Computed properties of SbVSe4 (Imma)

The starting structure is that of TiS2 (Fd-3m), with Ti replaced by equal parts of Sb and V and S replaced by Se in one ordered arrangement.

The geometry is from PBEsol (VASP, 500 eV cutoff) under symmetry constraints. Values from the machine-learned potential SevenNet-l3i5 follow a separate relaxation.

Computing times, on virtual CPUs of a shared server
Method | k-points | One run
PBEsol (VASP) | 6×6×6 | 2.7 min on 4 CPUs
SevenNet-l3i5 | n/a | under 1 s on 1 CPU
One run is the wall time to compute the 12-atom cell from scratch, at fixed geometry with those k-points, plus any analysis of its bands, orbitals and charges, which differs between methods.

The density of states is a broadened average over interpolated bands, and can be 20% or more from the value at the Fermi level itself.

{"space_group": "Imma (No. 74)", "abc_angstrom": [6.8, 7.905, 10.869], "angles": [90, 90, 90], "sites": [["V", "4d", 0.25, 0.25, 0.75], ["Se", "8i", 0.2189, 0.75, 0.0241], ["Se", "8h", 0, 0.5196, 0.2498], ["Sb", "4b", 0, 0, 0.5]]}

Property | PBEsol | SevenNet-l3i5
Formation energy (eV/atom) | −0.425 | −0.393
Volume per atom (Å³) | 24.34 | 25.48
Bulk modulus (GPa) | n/a | 31
Density of states within 0.4 eV of E_F (states/eV per atom) | 0.46 | n/a

It has no band gap in PBEsol, and the states at the Fermi level are mainly V d and Se p.

At 0 K, SevenNet-l3i5 finds it unstable, with imaginary vibration at the zone centre (down to 112i cm⁻¹).